Computed properties of Ba3SnTa2O9 (P63/mmc)

This crystal was modelled from Ba3SrTa2O9 (P63/mmc) by replacing Sr by Sn.

How was it computed?
VASP relaxed the cell in r2SCAN, with PBE PAW potentials (O, Sn_d, Ba_sv_GW, Ta_pv), a 520 eV cutoff, Gaussian smearing of 0.02 eV. That geometry also served for the hybrid HSE06@PBE (GPAW). A copy was also relaxed with PBEsol (VASP).

Computing times, on virtual CPUs of a shared server
Method | k-points | One run
r2SCAN (VASP) | 4×4×2 | not given
PBEsol (VASP) | 4×4×2 | not given
HSE06@PBE (GPAW) | 2×2×1 | 2.3 min on 16 CPUs
One run is the wall time to compute the 30-atom cell from scratch, at fixed geometry with those k-points, plus any analysis of its bands, orbitals and charges, which differs between methods.

A machine-learned potential finds that this structure, once disturbed, distorts and gains at least 18 meV per atom.

Where are the atoms?
data_Ba3SnTa2O9
_symmetry_space_group_name_H-M 'P63/mmc'
_symmetry_Int_Tables_number 194
_cell_length_a 5.996
_cell_length_b 5.996
_cell_length_c 15.837
_cell_angle_alpha 90
_cell_angle_beta 90
_cell_angle_gamma 120
loop_
_atom_site_label
_atom_site_fract_x
_atom_site_fract_y
_atom_site_fract_z
O1 0.035 0.5175 0.25
O2 0.171 0.3421 0.1025
Sn1 0 0 0
Ba1 0 0 0.25
Ba2 0.6667 0.3333 0.1203
Ta1 0.3333 0.6667 0.1569

What does the calculation predict?
Property | Method and value
Band gap (eV) | r2SCAN gives 2.42, HSE06@PBE gives 3.22, PBEsol gives 2.08
Formation energy (eV/atom) | r2SCAN gives −2.957, PBEsol gives −2.791
Volume per atom (Å³) | r2SCAN gives 16.43, PBEsol gives 16.14
Harmonic-mean hole mass (m_e) | r2SCAN gives 0.93, PBEsol gives 0.84

In r2SCAN the gap is indirect; the valence edge is mainly O p and Sn s; the conduction edge is mainly Ta d and Sn p.

What is known of its stability?
At 0 K, the machine-learned potential MACE-MPA-0 finds it unstable, with imaginary vibration at the zone centre (down to 120i cm⁻¹).